Relaxed structures: TaSeTe

The amount of Bi in TaSeTe was varied, by putting it in place of one Se atom in cells of 36, 21 and 12 atoms. In each cell the atoms and the lattice relaxed.

TaSeTe (R3m), relaxed in PBE+D3(BJ) (GPAW):
{"group": "R3m", "cell": {"a": 3.525, "c": 19.553}, "sites": [["Se", "3a", 0, 0, 0.4208], ["Ta", "3a", 0, 0, 0.0053], ["Te", "3a", 0, 0, 0.2409]]}

Bi substituting for Se in TaSeTe (R3m), 8.33% Bi, relaxed in PBE+D3(BJ) (GPAW):
36
Lattice="-7.1238 2.0562 -6.5432 1.7812 7.1975 6.5432 3.5441 8.2153 -6.5267" pbc="T T T"
Te -1.778 7.199 -8.432
Te -0.054 10.271 -8.385
Te -1.815 13.347 -8.409
Te -3.567 10.294 -8.327
Ta -1.79 5.243 -6.475
Ta -3.478 8.167 -6.475
Ta -0.029 8.209 -6.486
Ta -1.791 11.38 -6.451
Ta -0.097 14.339 -6.475
Ta -5.021 5.327 -6.38
Ta 1.408 11.474 -6.387
Ta -1.825 17.074 -6.387
Se -3.546 10.256 -4.875
Se -3.446 4.065 -4.837
Se 1.661 7.125 -4.806
Se -1.759 7.21 -4.814
Se -5.326 7.322 -4.837
Se -0.122 10.214 -4.806
Bi 3.527 10.262 -4.768
Se -1.812 13.348 -4.799
Se 1.725 13.439 -4.81
Se 0.035 16.366 -4.81
Te -1.793 5.164 -1.85
Te -3.548 8.204 -1.85
Te 1.787 5.165 -1.824
Te 0.021 8.238 -1.777
Te -1.758 11.303 -1.824
Te 1.789 11.299 -1.784
Te 3.526 14.353 -1.841
Te -0.009 2.051 -1.233
Ta -0.039 6.155 0.071
Ta -1.812 9.227 0.071
Ta 1.819 9.276 0.122
Ta 3.618 12.295 0.092
Se 0.005 8.228 1.67
Se 1.767 11.336 1.668

Bi substituting for Se in TaSeTe (R3m), 14.3% Bi, relaxed in PBE+D3(BJ) (GPAW):
{"group": "R3", "cell": {"a": 9.477, "c": 19.542}, "sites": [["Bi", "3a", 0, 0, 0.8647], ["Se", "9b", 0.0458, 0.2279, 0.5331], ["Se", "9b", 0.1448, 0.7072, 0.8641], ["Ta", "3a", 0, 0, 0.2834], ["Ta", "9b", 0.0519, 0.4424, 0.6133], ["Ta", "9b", 0.1389, 0.7169, 0.2831], ["Te", "3a", 0, 0, 0.0175], ["Te", "9b", 0.0472, 0.2334, 0.7135], ["Te", "9b", 0.1439, 0.7118, 0.0481]]}

Bi substituting for Se in TaSeTe (R3m), 25% Bi, relaxed in PBE+D3(BJ) (GPAW):
{"group": "R3m", "cell": {"a": 6.994, "c": 20.145}, "sites": [["Bi", "3a", 0, 0, 0.058], ["Se", "9b", 0.1685, 0.337, 0.4161], ["Ta", "3a", 0, 0, 0.4928], ["Ta", "9b", 0.1721, 0.3442, 0.8323], ["Te", "3a", 0, 0, 0.2628], ["Te", "9b", 0.0024, 0.5012, 0.2577]]}
